Triclinic Mo4AsP7 from first principles

Mo4AsP7 was derived from MoP2 (Cmc21) by replacing 12.5% of the P by As in an ordered pattern.

Method
The geometry is from r2SCAN (VASP, 450 eV cutoff). Single-point runs followed with the hybrid HSE06 (VASP). Values from PBEsol (GPAW) and the machine-learned potential PET-OMat-S follow a separate relaxation.

Computing times, on virtual CPUs of a shared Intel Xeon server
Method | k-points | One run
r2SCAN (VASP) | 6×6×6 | not given
r2SCAN (GPAW) | 6×6×6 | 5.7 min on 8 CPUs
PBEsol (GPAW) | 6×6×6 | 3.6 min on 8 CPUs
TASK (VASP) | 6×6×6 | not given
HSE06 (VASP) | 6×6×6 | not given
PET-OMat-S | n/a | under 1 s on 1 CPU
One run is the wall time to compute the 12-atom cell from scratch, at fixed geometry with those k-points, plus any analysis of its bands, orbitals and charges, which differs between methods. HSE06 (VASP) takes its exact exchange from every second k-point along each axis.

The formation energy's elemental references include orthorhombic P. HSE06 tends to make a metal's bands too wide and its moments too large, so a GGA is often nearer to measurement. The density of states is a broadened average over interpolated bands, and can be 20% or more from the value at the Fermi level itself.

Properties
Formation energy (eV/atom): r2SCAN gives −0.517, PBEsol gives −0.589, PET-OMat-S gives −0.477
Volume per atom (Å³): r2SCAN gives 15.03, PBEsol gives 14.67, PET-OMat-S gives 15.06
Bulk modulus (GPa): PET-OMat-S gives 165
Density of states within 0.4 eV of E_F (states/eV per atom): r2SCAN gives 0.17, HSE06 gives 0.12, PBEsol gives 0.18

It has no band gap in r2SCAN, and the states at the Fermi level are mainly Mo d. It has none in HSE06 either.

Stability
At 0 K, PET-OMat-S finds no imaginary vibration at the zone centre.

Structure
The crystal is triclinic (P1). Its primitive cell in extended XYZ format, in Å:
12
Lattice="1.5884 -5.6371 -0.0211 3.1757 0.0184 5.0367 -3.1762 0.0189 5.0371" pbc="T T T"
As 1.589 -2.283 3.511
P 1.586 -2.211 8.542
P -0.007 -3.364 6.012
P 3.182 -3.372 6.007
P -1.581 -0.713 6.916
P 1.582 -0.751 6.954
P 3.18 -4.854 4.423
P -0.004 -4.836 4.419
Mo 1.586 -4.611 2.49
Mo 1.59 -4.547 7.541
Mo -0.017 -1.014 5.053
Mo 3.193 -1.019 5.052